Crystal record: Ge6H18F2N2Pd (C2/m)

Ge6H18F2N2Pd was modelled from C6H18Cl2N2Pd (C2/m) by replacing Cl by F, then replacing C by Ge.

r2SCAN+rVV10: meta-GGA DFT (our DFT code), gave the structure
HSE06: hybrid DFT (VASP), at the r2SCAN+rVV10 geometry
rVV10: plane-wave DFT (our DFT code), relaxed for itself
mBEEF: meta-GGA DFT (VASP), at the r2SCAN+rVV10 geometry

Computing times, on virtual CPUs of a shared AMD EPYC server
Method | k-points | One run
r2SCAN+rVV10 (our DFT code) | 3×3×2 | 28 s on 2 CPUs
r2SCAN+rVV10 (VASP) | 3×3×2 | not given
rVV10 (our DFT code) | 3×3×2 | 35 s on 1 CPU
mBEEF (VASP) | 3×3×2 | not given
r2SCAN+rVV10+SOC (our DFT code) | 3×3×2 | 54 s on 2 CPUs
r2SCANh (VASP) | 2×2×1 | not given
HSE06 (VASP) | 2×2×1 | not given
HSE06+BSE (VASP) | 4×4×3 | not given
One run is the wall time to compute the 29-atom cell from scratch, at fixed geometry with those k-points, plus any analysis of its bands, orbitals and charges, which differs between methods. The time of a method with +BSE in its name includes its semilocal bands and screening, but not the run whose gap it borrows.

An atom moved by 1.1 Å as the cell relaxed, so its bonds may not be those that it was built with. A machine-learned potential finds that this structure, once disturbed, distorts and gains at least 20 meV per atom. mBEEF is a meta-GGA that was fitted to molecules, solids and adsorption together. mBEEF typically makes a semiconductor's gap 0.5 eV too narrow.

Monoclinic, C2/m (No. 12), with a = 9.705 Å, b = 7.914 Å, c = 9.008 Å, β = 92.1°
H 8j (0.264, 0.396, 0.092), 8j (0.026, 0.159, 0.665), 8j (0.104, 0.345, 0.418), 4i (0.437, 0, 0.196), 8j (0.213, 0.156, 0.210)
Ge 4i (0.115, 0, 0.680), 4i (0.314, 0, 0.528), 4i (0.294, 0, 0.261)
N 4i (0.823, 0, 0.117)
F 4g (0, 0.248, 0)
Pd 2a (0, 0, 0)

Pd has 2 F at 1.96 and 2 N at 2.05 Å.

Method | Band gap (eV) | Formation energy (eV/atom) | Volume per atom (Å³) | Harmonic-mean electron mass (m_e)
r2SCAN+rVV10 | 2.62 | −0.156 | 11.92 | 1.023
HSE06 | 4.07 | n/a | n/a | n/a
rVV10 | 2.07 | −0.132 | 12.13 | 1.011
mBEEF | 2.83 | n/a | n/a | n/a

In r2SCAN+rVV10 the gap is direct; the valence edge is mainly Pd d and F p. Excitons were added by the Bethe-Salpeter equation (HSE06+BSE, in VASP), on r2SCAN bands moved rigidly to the gap of HSE06. In tests, such excitons' binding energies lay 10 to 90% above those of published calculations. The ions are held still. In a polar crystal their screening weakens the real binding, at times severalfold if it is well under 1 eV. In HSE06+BSE, the lowest direct exciton's binding energy is 3.29 eV. The binding energy counts from the smallest direct gap, and that exciton is dark or weak.